Relaxed structures: BaTiO3

In BaTiO3, a fraction x of the Ba atoms was replaced by Sr. Every composition used one cell of 10 atoms with 2 of these sites, and the atoms and the lattice relaxed.

BaTiO3 (R3m), relaxed in HSE06 (our DFT code):
{"group": "R3m", "cell": {"a": 5.664, "c": 6.984}, "sites": [["Ba", "3a", 0, 0, 0.9984], ["O", "9b", 0.0074, 0.5037, 0.0163], ["Ti", "3a", 0, 0, 0.4844]]}

BaTiO3 (R3m), relaxed in LDA (VASP):
{"group": "R3m", "cell": {"a": 5.583, "c": 6.846}, "sites": [["Ba", "3a", 0, 0, 0.0022], ["O", "9b", 0.0021, 0.5011, 0.0116], ["Ti", "3a", 0, 0, 0.4948]]}

BaTiO3 (R3m), relaxed in N12 (VASP):
{"group": "R3m", "cell": {"a": 5.641, "c": 6.946}, "sites": [["Ba", "3a", 0, 0, 0.9986], ["O", "9b", 0.0059, 0.503, 0.0159], ["Ti", "3a", 0, 0, 0.4855]]}

BaSrTi2O6 (R3m), relaxed in HSE06 (our DFT code):
{"group": "R3m", "cell": {"a": 5.587, "c": 13.752}, "sites": [["Ba", "3a", 0, 0, 0.5003], ["O", "9b", 0.1679, 0.3357, 0.8413], ["O", "9b", 0.1688, 0.3376, 0.3403], ["Sr", "3a", 0, 0, 0.9968], ["Ti", "3a", 0, 0, 0.245], ["Ti", "3a", 0, 0, 0.7448]]}

BaSrTi2O6 (R3m), relaxed in r2SCAN (our DFT code):
{"group": "R3m", "cell": {"a": 5.603, "c": 13.777}, "sites": [["Ba", "3a", 0, 0, 0.5007], ["O", "9b", 0.1675, 0.335, 0.8408], ["O", "9b", 0.1683, 0.3367, 0.3399], ["Sr", "3a", 0, 0, 0.9975], ["Ti", "3a", 0, 0, 0.2458], ["Ti", "3a", 0, 0, 0.7456]]}

BaSrTi2O6 (R3m), relaxed in LDA (VASP):
{"group": "R3m", "cell": {"a": 5.524, "c": 13.538}, "sites": [["Ba", "3a", 0, 0, 0.4979], ["O", "9b", 0.0006, 0.5003, 0.9954], ["O", "9b", 0.1668, 0.3336, 0.8283], ["Sr", "3a", 0, 0, 0.9994], ["Ti", "3a", 0, 0, 0.2498], ["Ti", "3a", 0, 0, 0.7498]]}

BaSrTi2O6 (R3m), relaxed in N12 (VASP):
{"group": "R3m", "cell": {"a": 5.569, "c": 13.7}, "sites": [["Ba", "3a", 0, 0, 0.4998], ["O", "9b", 0.0012, 0.5006, 0.492], ["O", "9b", 0.0032, 0.5016, 0.9931], ["Sr", "3a", 0, 0, 0.0035], ["Ti", "3a", 0, 0, 0.255], ["Ti", "3a", 0, 0, 0.7549]]}

SrTiO3 (R3m), relaxed in HSE06 (our DFT code):
{"group": "R3m", "cell": {"a": 5.512, "c": 6.764}, "sites": [["O", "9b", 0.0004, 0.5002, 0.0119], ["Sr", "3a", 0, 0, 0.9995], ["Ti", "3a", 0, 0, 0.4967]]}

SrTiO3 (R3m), relaxed in r2SCAN (our DFT code):
{"group": "R3m", "cell": {"a": 5.528, "c": 6.78}, "sites": [["O", "9b", 0, 0.5, 0.0112], ["Sr", "3a", 0, 0, 0.0005], ["Ti", "3a", 0, 0, 0.4978]]}
